Relaxed structures: SnAs3

In SnAs3, every As atom was replaced by P, Pb or Bi. Each began in the structure of SnAs3, and the atoms and the lattice relaxed within its symmetry.

SnAs3 (Pmm2), relaxed in vdW-DF3-opt2 (Quantum ESPRESSO):
{"group": "Pmm2", "cell": {"a": 3.89, "b": 5.568, "c": 4.276}, "sites": [["As", "1b", 0, 0.5, 0.1277], ["As", "1c", 0.5, 0, 0.5634], ["As", "1d", 0.5, 0.5, 0.5111], ["Sn", "1a", 0, 0, 0.0062]]}

SnAs3 (Pmm2), relaxed in PBEsol+D3(BJ) (GPAW):
{"group": "Pmm2", "cell": {"a": 3.888, "b": 5.474, "c": 3.958}, "sites": [["As", "1b", 0, 0.5, 0.1092], ["As", "1c", 0.5, 0, 0.5487], ["As", "1d", 0.5, 0.5, 0.5273], ["Sn", "1a", 0, 0, 0.0233]]}

SnAs3 (Pmm2), relaxed in HSE06 (our DFT code):
{"group": "Pmm2", "cell": {"a": 3.887, "b": 5.634, "c": 4.089}, "sites": [["As", "1b", 0, 0.5, 0.1266], ["As", "1c", 0.5, 0, 0.5471], ["As", "1d", 0.5, 0.5, 0.5152], ["Sn", "1a", 0, 0, 0.0194]]}

SnAs3 (Pmm2), relaxed in HSEsol (our DFT code):
{"group": "Pmm2", "cell": {"a": 3.859, "b": 5.588, "c": 4.032}, "sites": [["As", "1b", 0, 0.5, 0.123], ["As", "1c", 0.5, 0, 0.5464], ["As", "1d", 0.5, 0.5, 0.5168], ["Sn", "1a", 0, 0, 0.0222]]}

SnAs3 (Pmm2), relaxed in LDA (CP2K):
{"group": "Pmm2", "cell": {"a": 3.872, "b": 5.476, "c": 4.089}, "sites": [["As", "1b", 0, 0.5, 0.1188], ["As", "1c", 0.5, 0, 0.5587], ["As", "1d", 0.5, 0.5, 0.5199], ["Sn", "1a", 0, 0, 0.011]]}

SnP3 (Pmm2), unstable to distortion according to a learned potential, relaxed in PBEsol (our DFT code):
{"group": "Pmm2", "cell": {"a": 3.745, "b": 5.192, "c": 3.842}, "sites": [["P", "1b", 0, 0.5, 0.1503], ["P", "1c", 0.5, 0, 0.5408], ["P", "1d", 0.5, 0.5, 0.5077], ["Sn", "1a", 0, 0, 0.0096]]}

SnP3 (Pmm2), unstable to distortion according to a learned potential, relaxed in vdW-DF3-opt2 (Quantum ESPRESSO):
{"group": "Pmm2", "cell": {"a": 3.77, "b": 5.251, "c": 3.941}, "sites": [["P", "1b", 0, 0.5, 0.1522], ["P", "1c", 0.5, 0, 0.5449], ["P", "1d", 0.5, 0.5, 0.5047], ["Sn", "1a", 0, 0, 0.0065]]}

SnP3 (Pmm2), unstable to distortion according to a learned potential, relaxed in PBEsol+D3(BJ) (GPAW):
{"group": "Pmm2", "cell": {"a": 3.701, "b": 5.144, "c": 3.765}, "sites": [["P", "1b", 0, 0.5, 0.1439], ["P", "1c", 0.5, 0, 0.5394], ["P", "1d", 0.5, 0.5, 0.5133], ["Sn", "1a", 0, 0, 0.0119]]}

SnP3 (Pmm2), unstable to distortion according to a learned potential, relaxed in r2SCAN (VASP):
{"group": "Pmm2", "cell": {"a": 3.751, "b": 5.194, "c": 3.973}, "sites": [["P", "1b", 0, 0.5, 0.1574], ["P", "1c", 0.5, 0, 0.5505], ["P", "1d", 0.5, 0.5, 0.4963], ["Sn", "1a", 0, 0, 0.0042]]}

SnP3 (Pmm2), unstable to distortion according to a learned potential, relaxed in HSE06 (our DFT code):
{"group": "Pmm2", "cell": {"a": 3.645, "b": 5.294, "c": 3.923}, "sites": [["P", "1b", 0, 0.5, 0.1483], ["P", "1c", 0.5, 0, 0.542], ["P", "1d", 0.5, 0.5, 0.5056], ["Sn", "1a", 0, 0, 0.0126]]}

SnP3 (Pmm2), unstable to distortion according to a learned potential, relaxed in HSEsol (our DFT code):
{"group": "Pmm2", "cell": {"a": 3.624, "b": 5.254, "c": 3.878}, "sites": [["P", "1b", 0, 0.5, 0.1454], ["P", "1c", 0.5, 0, 0.5418], ["P", "1d", 0.5, 0.5, 0.5076], ["Sn", "1a", 0, 0, 0.0136]]}

SnP3 (Pmm2), unstable to distortion according to a learned potential, relaxed in LDA (CP2K):
{"group": "Pmm2", "cell": {"a": 3.711, "b": 5.118, "c": 3.873}, "sites": [["P", "1b", 0, 0.5, 0.1485], ["P", "1c", 0.5, 0, 0.5502], ["P", "1d", 0.5, 0.5, 0.5054], ["Sn", "1a", 0, 0, 0.0043]]}

SnBi3 (Pmm2), relaxed in vdW-DF3-opt2 (Quantum ESPRESSO):
{"group": "Pmm2", "cell": {"a": 4.625, "b": 6.256, "c": 4.55}, "sites": [["Bi", "1b", 0, 0.5, 0.9774], ["Bi", "1c", 0.5, 0, 0.6274], ["Bi", "1d", 0.5, 0.5, 0.454], ["Sn", "1a", 0, 0, 0.1496]]}

SnBi3 (Pmm2), relaxed in HSE06 (our DFT code):
{"group": "Pmm2", "cell": {"a": 4.644, "b": 6.061, "c": 4.595}, "sites": [["Bi", "1b", 0, 0.5, 0.9683], ["Bi", "1c", 0.5, 0, 0.6417], ["Bi", "1d", 0.5, 0.5, 0.4211], ["Sn", "1a", 0, 0, 0.1773]]}

SnBi3 (Pmm2), relaxed in HSEsol (our DFT code):
{"group": "Pmm2", "cell": {"a": 4.628, "b": 6.027, "c": 4.474}, "sites": [["Bi", "1b", 0, 0.5, 0.9681], ["Bi", "1c", 0.5, 0, 0.6468], ["Bi", "1d", 0.5, 0.5, 0.4333], ["Sn", "1a", 0, 0, 0.1602]]}

SnBi3 (Pmm2), relaxed in LDA (CP2K):
{"group": "Pmm2", "cell": {"a": 4.502, "b": 6.237, "c": 4.454}, "sites": [["Bi", "1b", 0, 0.5, 0.0098], ["Bi", "1c", 0.5, 0, 0.5977], ["Bi", "1d", 0.5, 0.5, 0.4938], ["Sn", "1a", 0, 0, 0.1071]]}

SnP3 (Pmm2), held on the lattice of SnAs3, relaxed in PBEsol (our DFT code):
{"group": "Pmm2", "cell": {"a": 3.921, "b": 5.53, "c": 4.075}, "sites": [["P", "1b", 0, 0.5, 0.1589], ["P", "1c", 0.5, 0, 0.551], ["P", "1d", 0.5, 0.5, 0.4898], ["Sn", "1a", 0, 0, 0.0087]]}

SnP3 (Pmm2), held on the lattice of SnAs3, relaxed in vdW-DF3-opt2 (Quantum ESPRESSO):
{"group": "Pmm2", "cell": {"a": 3.891, "b": 5.568, "c": 4.277}, "sites": [["P", "1b", 0, 0.5, 0.1578], ["P", "1c", 0.5, 0, 0.5667], ["P", "1d", 0.5, 0.5, 0.4874], ["Sn", "1a", 0, 0, 0.9966]]}

SnP3 (Pmm2), held on the lattice of SnAs3, relaxed in PBEsol+D3(BJ) (GPAW):
{"group": "Pmm2", "cell": {"a": 3.889, "b": 5.474, "c": 3.958}, "sites": [["P", "1b", 0, 0.5, 0.1517], ["P", "1c", 0.5, 0, 0.5471], ["P", "1d", 0.5, 0.5, 0.4944], ["Sn", "1a", 0, 0, 0.0151]]}

SnP3 (Pmm2), held on the lattice of SnAs3, relaxed in r2SCAN (VASP):
{"group": "Pmm2", "cell": {"a": 3.892, "b": 5.508, "c": 4.353}, "sites": [["P", "1b", 0, 0.5, 0.1643], ["P", "1c", 0.5, 0, 0.5764], ["P", "1d", 0.5, 0.5, 0.4787], ["Sn", "1a", 0, 0, 0.989]]}

SnP3 (Pmm2), held on the lattice of SnAs3, relaxed in HSE06 (our DFT code):
{"group": "Pmm2", "cell": {"a": 3.888, "b": 5.637, "c": 4.091}, "sites": [["P", "1b", 0, 0.5, 0.1566], ["P", "1c", 0.5, 0, 0.5509], ["P", "1d", 0.5, 0.5, 0.4938], ["Sn", "1a", 0, 0, 0.007]]}

SnP3 (Pmm2), held on the lattice of SnAs3, relaxed in HSEsol (our DFT code):
{"group": "Pmm2", "cell": {"a": 3.858, "b": 5.589, "c": 4.033}, "sites": [["P", "1b", 0, 0.5, 0.1534], ["P", "1c", 0.5, 0, 0.5486], ["P", "1d", 0.5, 0.5, 0.4956], ["Sn", "1a", 0, 0, 0.0109]]}

SnP3 (Pmm2), held on the lattice of SnAs3, relaxed in LDA (CP2K):
{"group": "Pmm2", "cell": {"a": 3.873, "b": 5.477, "c": 4.085}, "sites": [["P", "1b", 0, 0.5, 0.1562], ["P", "1c", 0.5, 0, 0.5609], ["P", "1d", 0.5, 0.5, 0.4903], ["Sn", "1a", 0, 0, 0.001]]}
